Crystal record: CsVCl6 (R-3m)

The starting structure is a calculated one from the Alexandria database (agm003770782).

How was it computed?
Structure relaxed by HSE06 in our DFT code. Also run on that structure: G0W0@r2SCAN (VASP). Relaxed separately: r2SCAN (our DFT code).

Computing times, on virtual CPUs of a shared AMD EPYC server
Method | k-points | One run
HSE06 (our DFT code) | 4×4×4 | 34 s on 2 CPUs
HSE06 (VASP) | 3×3×3 | not given
r2SCAN (our DFT code) | 4×4×4 | 18 s on 1 CPU
r2SCAN+SOC (our DFT code) | 4×4×4 | 50 s on 1 CPU
MS-B86bl (VASP) | 4×4×4 | not given
HISS (our DFT code) | 3×3×3 | 48 s on 1 CPU
G0W0@r2SCAN (VASP) | 4×4×4 | not given
evGW@r2SCAN (VASP) | 2×2×2 | not given
One run is the wall time to compute the 8-atom cell from scratch, at fixed geometry with those k-points, plus any analysis of its bands, orbitals and charges, which differs between methods. Semilocal runs correct the energies, forces and stresses of HSE06 (VASP) and HISS (our DFT code) for a coarse k-mesh, and a single run's time leaves them out.

A machine-learned potential finds that this structure, once disturbed, distorts and gains at least 14 meV per atom. The G0W0@r2SCAN gap is rough, as its basis and k-mesh aren't fully converged.

Where are the atoms?
The crystal is trigonal, R-3m (No. 166, hexagonal axes), with a = 6.902 Å, c = 18.713 Å. Its sites are Cl 18h (0.0260, 0.5130, 0.0975); V 3b (0, 0, 1/2); Cs 3a (0, 0, 0). V has 6 Cl at 2.25 Å.

What does the calculation predict?
Property | HSE06 | G0W0@r2SCAN | r2SCAN
Band gap (eV) | 1.93 | 2.92 | 0.91
Formation energy (eV/atom) | −1.344 | n/a | −1.500
Volume per atom (Å³) | 32.16 | n/a | 30.25
Harmonic-mean electron mass (m_e) | n/a | n/a | 1.328

In HSE06 the gap is indirect; the conduction edge is mainly V d. evGW@r2SCAN tends to overestimate gaps. The self-consistent evGW@r2SCAN in the program VASP gives a band gap of 4.27 eV. MS-B86bl in the program VASP disagrees on the volume per atom, giving 37.90 Å³. LDA+SOC in our DFT code disagrees on the harmonic-mean electron mass, giving 0.657 m_e.

What is known of its stability?
At 0 K, the hybrid HISS in our DFT code finds no imaginary vibration at the zone centre, though the machine-learned potential SevenNet-0 finds it unstable, with imaginary vibration at the zone centre (down to 47i cm⁻¹). In HSE06 another structure, of space group F-43m, lies 11 meV/atom lower.